Relaxed structures: Mg2Si

One point defect at a time was put into Mg2Si: Si vacancy (site 1 of 2); Mg-on-Si antisite (site 1 of 2); Si interstitial. The perfect cell has 54 atoms. Its lattice was held, and the atoms relaxed.

A neutral Si vacancy (site 1 of 2) in Mg2Si (P-62m), 54-atom cell, relaxed in r2SCAN (our DFT code):
{"group": "R3m", "cell": {"a": 12.167, "c": 24.588}, "sites": [["Mg", "9b", 0.0845, 0.169, 0.919], ["Mg", "9b", 0.0846, 0.1692, 0.749], ["Mg", "9b", 0.0854, 0.1707, 0.2441], ["Mg", "9b", 0.0855, 0.171, 0.4151], ["Mg", "9b", 0.0856, 0.1713, 0.0897], ["Mg", "9b", 0.086, 0.172, 0.5831], ["Mg", "9b", 0.1918, 0.3836, 0.8337], ["Mg", "9b", 0.1961, 0.3921, 0.3314], ["Mg", "9b", 0.1976, 0.3952, 0.9993], ["Mg", "9b", 0.1981, 0.3962, 0.5], ["Mg", "9b", 0.1982, 0.3964, 0.6693], ["Mg", "9b", 0.1986, 0.3971, 0.1662], ["Si", "3a", 0, 0, 0.0054], ["Si", "3a", 0, 0, 0.3289], ["Si", "3a", 0, 0, 0.499], ["Si", "3a", 0, 0, 0.6657], ["Si", "3a", 0, 0, 0.8343], ["Si", "18c", 0.0001, 0.3319, 0.9169], ["Si", "18c", 0.0013, 0.3338, 0.4165]]}

A neutral Si vacancy (site 1 of 2) in Mg2Si (P-62m), 54-atom cell, relaxed in PBEsol (VASP):
{"group": "R3m", "cell": {"a": 12.187, "c": 24.325}, "sites": [["Mg", "9b", 0.0844, 0.1687, 0.9192], ["Mg", "9b", 0.0845, 0.1691, 0.7489], ["Mg", "9b", 0.085, 0.17, 0.2434], ["Mg", "9b", 0.0853, 0.1706, 0.0905], ["Mg", "9b", 0.0854, 0.1709, 0.4149], ["Mg", "9b", 0.0861, 0.1722, 0.5831], ["Mg", "9b", 0.1913, 0.3827, 0.8337], ["Mg", "9b", 0.1961, 0.3921, 0.3314], ["Mg", "9b", 0.1977, 0.3953, 0.9995], ["Mg", "9b", 0.1983, 0.3966, 0.5], ["Mg", "9b", 0.1984, 0.3968, 0.6692], ["Mg", "9b", 0.1995, 0.399, 0.1663], ["Si", "3a", 0, 0, 0.0057], ["Si", "3a", 0, 0, 0.3286], ["Si", "3a", 0, 0, 0.4989], ["Si", "3a", 0, 0, 0.6656], ["Si", "3a", 0, 0, 0.8343], ["Si", "18c", 0.0004, 0.3323, 0.9169], ["Si", "18c", 0.001, 0.3336, 0.4165]]}

A neutral Mg-on-Si antisite (site 1 of 2) in Mg2Si (P-62m), 54-atom cell, relaxed in r2SCAN (our DFT code):
{"group": "R3m", "cell": {"a": 12.167, "c": 24.588}, "sites": [["Mg", "3a", 0, 0, 0.1667], ["Mg", "9b", 0.0848, 0.1696, 0.7493], ["Mg", "9b", 0.085, 0.17, 0.9171], ["Mg", "9b", 0.0852, 0.1704, 0.5827], ["Mg", "9b", 0.0854, 0.1708, 0.4175], ["Mg", "9b", 0.0876, 0.1751, 0.254], ["Mg", "9b", 0.0876, 0.1752, 0.0795], ["Mg", "9b", 0.1936, 0.3873, 0.8332], ["Mg", "9b", 0.1941, 0.3882, 0.1668], ["Mg", "9b", 0.1965, 0.393, 0.6663], ["Mg", "9b", 0.198, 0.3959, 0.9998], ["Mg", "9b", 0.198, 0.3961, 0.5], ["Mg", "9b", 0.1982, 0.3964, 0.3339], ["Si", "3a", 0, 0, 0.3347], ["Si", "3a", 0, 0, 0.5001], ["Si", "3a", 0, 0, 0.6661], ["Si", "3a", 0, 0, 0.8332], ["Si", "3a", 0, 0, 0.9993], ["Si", "18c", 0.0023, 0.3343, 0.5843], ["Si", "18c", 0.0023, 0.3342, 0.4157]]}

A neutral Mg-on-Si antisite (site 1 of 2) in Mg2Si (P-62m), 54-atom cell, relaxed in PBEsol (VASP):
{"group": "R3m", "cell": {"a": 12.187, "c": 24.325}, "sites": [["Mg", "3a", 0, 0, 0.1666], ["Mg", "9b", 0.0848, 0.1695, 0.7497], ["Mg", "9b", 0.0852, 0.1704, 0.9175], ["Mg", "9b", 0.0853, 0.1705, 0.5825], ["Mg", "9b", 0.0857, 0.1714, 0.4171], ["Mg", "9b", 0.0885, 0.177, 0.254], ["Mg", "9b", 0.0886, 0.1771, 0.0792], ["Mg", "9b", 0.1932, 0.3865, 0.8333], ["Mg", "9b", 0.1955, 0.3911, 0.1666], ["Mg", "9b", 0.1964, 0.3927, 0.6667], ["Mg", "9b", 0.1982, 0.3964, 0.9995], ["Mg", "9b", 0.1983, 0.3965, 0.5001], ["Mg", "9b", 0.1988, 0.3975, 0.3338], ["Si", "3a", 0, 0, 0.0002], ["Si", "3a", 0, 0, 0.3337], ["Si", "3a", 0, 0, 0.4996], ["Si", "3a", 0, 0, 0.6661], ["Si", "3a", 0, 0, 0.8338], ["Si", "18c", 0.0022, 0.3341, 0.5841], ["Si", "18c", 0.0024, 0.3343, 0.4159]]}

A neutral Si interstitial in Mg2Si (P-62m), 54-atom cell, relaxed in r2SCAN (our DFT code):
{"group": "R3", "cell": {"a": 12.167, "c": 24.588}, "sites": [["Mg", "9b", 0.0725, 0.2092, 0.5865], ["Mg", "9b", 0.0785, 0.2479, 0.9189], ["Mg", "9b", 0.0809, 0.2451, 0.0835], ["Mg", "9b", 0.0817, 0.2429, 0.4234], ["Mg", "9b", 0.0826, 0.2442, 0.2538], ["Mg", "9b", 0.0828, 0.2458, 0.7523], ["Mg", "9b", 0.1607, 0.7369, 0.1694], ["Mg", "9b", 0.1612, 0.736, 0.3377], ["Mg", "9b", 0.1929, 0.1282, 0.1696], ["Mg", "9b", 0.1954, 0.7317, 0.5038], ["Mg", "9b", 0.1978, 0.7306, 0.6667], ["Mg", "9b", 0.1999, 0.7342, 0.0037], ["Si", "3a", 0, 0, 0.0828], ["Si", "3a", 0, 0, 0.2553], ["Si", "3a", 0, 0, 0.4126], ["Si", "3a", 0, 0, 0.5123], ["Si", "3a", 0, 0, 0.6609], ["Si", "3a", 0, 0, 0.7609], ["Si", "3a", 0, 0, 0.9167], ["Si", "9b", 0.0013, 0.6624, 0.5866], ["Si", "9b", 0.0024, 0.3385, 0.8366], ["Si", "9b", 0.0031, 0.3356, 0.3356], ["Si", "9b", 0.0035, 0.6673, 0.7533]]}

A neutral Si interstitial in Mg2Si (P-62m), 54-atom cell, relaxed in PBEsol (VASP):
{"group": "R3", "cell": {"a": 12.187, "c": 24.325}, "sites": [["Mg", "9b", 0.0735, 0.2126, 0.5863], ["Mg", "9b", 0.0779, 0.2473, 0.9191], ["Mg", "9b", 0.0801, 0.2448, 0.0834], ["Mg", "9b", 0.0824, 0.2455, 0.7524], ["Mg", "9b", 0.0826, 0.2433, 0.4233], ["Mg", "9b", 0.0829, 0.244, 0.2537], ["Mg", "9b", 0.1625, 0.736, 0.3377], ["Mg", "9b", 0.1628, 0.7377, 0.1691], ["Mg", "9b", 0.1931, 0.1283, 0.1695], ["Mg", "9b", 0.1952, 0.7313, 0.504], ["Mg", "9b", 0.1978, 0.7303, 0.6669], ["Mg", "9b", 0.2001, 0.7346, 0.0036], ["Si", "3a", 0, 0, 0.0834], ["Si", "3a", 0, 0, 0.2556], ["Si", "3a", 0, 0, 0.4137], ["Si", "3a", 0, 0, 0.515], ["Si", "3a", 0, 0, 0.6587], ["Si", "3a", 0, 0, 0.7602], ["Si", "3a", 0, 0, 0.9168], ["Si", "9b", 0.0011, 0.3375, 0.8368], ["Si", "9b", 0.0015, 0.6611, 0.5864], ["Si", "9b", 0.0043, 0.3365, 0.3356], ["Si", "9b", 0.005, 0.6674, 0.7531]]}
